Relaxed structures: GaAl3P3As

In strained GaAl3P3As, one Ga atom in 4 was replaced by Mg or Si. All runs used one cell of 32 atoms, in which the atoms and the lattice normal to the strained plane relaxed.

GaAl3P3As (Cm), under -1% of biaxial strain in the (001) plane (on the ordered crystal's own axes), relaxed in PBEsol (VASP):
{"group": "Cm", "cell": {"a": 12.804, "b": 3.861, "c": 6.8, "beta": 99.5}, "sites": [["Al", "2a", 0.0028, 0.5, 0.5084], ["Al", "2a", 0.2442, 0.5, 0.2484], ["Al", "2a", 0.2511, 0, 0.7509], ["As", "2a", 0.437, 0.5, 0.3111], ["Ga", "2a", 0.0008, 0, 0.9934], ["P", "2a", 0.1867, 0, 0.0593], ["P", "2a", 0.1894, 0.5, 0.5653], ["P", "2a", 0.438, 0, 0.8131]]}

Mg substituting for Ga in GaAl3P3As (Cm), under -1% of biaxial strain in the (001) plane (on the ordered crystal's own axes), 1 in 4, relaxed in PBEsol (VASP):
32
Lattice="7.8014 -3.6965 0.0421 4.5011 3.3743 6.7916 -6.6432 -4.0187 6.7059" pbc="T T T"
Al 3.312 -1.023 1.694
As 6.659 -4.041 2.206
Al 0.039 -2.006 3.446
Al 6.758 -2.021 3.517
P 3.374 -5.027 3.847
P 2.267 -1.356 3.811
P 8.979 -1.328 3.881
Al -3.289 -3.005 5.06
Al 3.387 -3.009 5.093
Al 2.272 0.654 5.07
P -1.065 -2.327 5.497
P 4.49 1.255 5.458
P 5.614 -2.349 5.551
Ga 0.06 -4.011 6.693
Ga -1.049 -0.317 6.718
Ga 5.639 -0.317 6.733
P 2.266 -3.35 7.167
P -4.303 -3.316 7.156
P 7.841 0.347 7.205
P 1.155 0.357 7.163
Al 3.346 -5.042 8.447
Al 2.195 -1.35 8.441
Al 8.891 -1.345 8.508
As -1.024 -4.389 8.838
As 5.629 -4.322 8.899
As 4.493 -0.641 8.854
Al -1.039 -2.347 10.164
Al 5.647 -2.286 10.232
P 1.168 -1.637 10.567
Al 2.29 -3.31 11.819
P 4.47 -2.582 12.214
Mg -2.107 -0.635 13.431

Si substituting for Ga in GaAl3P3As (Cm), under -1% of biaxial strain in the (001) plane (on the ordered crystal's own axes), 1 in 4, relaxed in PBEsol (VASP):
32
Lattice="7.8013 -3.6965 0.0073 4.4682 3.3683 6.6845 -6.6759 -4.0248 6.6598" pbc="T T T"
Al 3.248 -1.039 1.669
As 6.714 -4.02 2.036
Al 0.053 -2.007 3.399
Al 6.711 -1.977 3.388
P 3.393 -5.022 3.757
P 2.265 -1.314 3.796
P 8.933 -1.331 3.782
Al -3.337 -3.023 4.982
Al 3.364 -3.017 5.012
Al 2.237 0.704 5.031
P -1.115 -2.354 5.413
P 5.584 -2.339 5.416
P 4.476 1.412 5.472
Ga 0.03 -4.013 6.64
Ga -1.091 -0.326 6.614
Ga 5.604 -0.333 6.656
P -4.53 -3.375 7.04
P 2.232 -3.351 7.067
P 1.114 0.333 7.075
P 7.804 0.346 7.084
Al 3.264 -5.048 8.331
Al 2.182 -1.357 8.333
Al 8.86 -1.361 8.316
As 5.572 -4.379 8.738
As -1.141 -4.335 8.748
As 4.475 -0.674 8.781
Al 5.648 -2.36 10.07
Al -1.051 -2.308 10.077
P 1.181 -1.672 10.453
Al 2.268 -3.363 11.697
P 4.527 -2.719 12.137
Si -2.196 -0.655 13.292
